Crystal record: Ta2Ti2CN3 (Pm)

Ta2Ti2CN3 was modelled from Ta2W2CN3 (Pm; itself made from WN by substitution) by replacing W by Ti.

How was it computed?
Our DFT code relaxed the cell in r2SCAN, with our DFT code's soft PAW datasets, plane waves to 500 eV, Gaussian smearing of 0.1 eV. That geometry also served for the hybrid HSE06 (our DFT code). A copy was also relaxed with PBEsol (our DFT code).

Computing times, on virtual CPUs of a shared AMD EPYC server
Method | k-points | One run
r2SCAN (our DFT code) | 7×12×7 | 2.2 min on 2 CPUs
PBEsol (our DFT code) | 7×12×7 | 2.7 min on 1 CPU
LAK (VASP) | 7×12×7 | not given
HSE06 (our DFT code) | 6×10×6 | 2.5 min on 6 CPUs
PBEsol+DMFT (w2dynamics) | 12×8×6 | not given
One run is the wall time to compute the 8-atom cell from scratch, at fixed geometry with those k-points, plus any analysis of its bands, orbitals and charges, which differs between methods. DMFT's k-points and times are for primitive cells, which can have fewer atoms, and one run covers its bands and all the iterations of its loop.

r2SCAN tends to overstate a metal's moments. The formation energy's elemental references include diamond-cubic C. HSE06 tends to make a metal's bands too wide and its moments too large, so a GGA is often nearer to measurement. The density of states is a broadened average over interpolated bands, and can be 20% or more from the value at the Fermi level itself. The spins were started parallel, and another order may lie lower.

Where are the atoms?
The crystal is monoclinic, Pm (No. 6), with a = 5.586 Å, b = 2.952 Å, c = 5.811 Å, β = 118.6°. Its sites are C 1b (0.082, 1/2, 0.164); N 1a (0.332, 0, 0.668), 1b (0.587, 1/2, 0.170), 1a (0.831, 0, 0.664); Ta 1a (0.752, 0, 0.999), 1b (0.000, 1/2, 0.499); Ti 1a (0.251, 0, 0.005), 1b (0.498, 1/2, 0.497).

What does the calculation predict?
Property | r2SCAN | HSE06 | PBEsol
Formation energy (eV/atom) | −1.193 | n/a | −1.162
Spin moment per atom (μB) | 0.28 | 0.31 | 0.06
Volume per atom (Å³) | 10.51 | n/a | 10.29
Bulk modulus (GPa) | n/a | n/a | 297
Density of states at E_F (states/eV per atom) | 0.37 | 0.19 | 0.66

It has no band gap in r2SCAN, and the states at the Fermi level are mainly Ta d and Ti d. It has none in HSE06 either. Dynamical mean-field theory (PBEsol+DMFT in w2dynamics; U = 4.6 eV and J = 0.57 eV on Ti d; a static U of 6 eV on N p) describes the paramagnet at 600 K. Such results depend on U and J, and some true Mott insulators stay metals. The paramagnet is a Fermi liquid. It has a mass enhancement of 1.2 and no large unscreened d moment.

What is known of its stability?
At 0 K, PBEsol finds no imaginary vibration at the zone centre.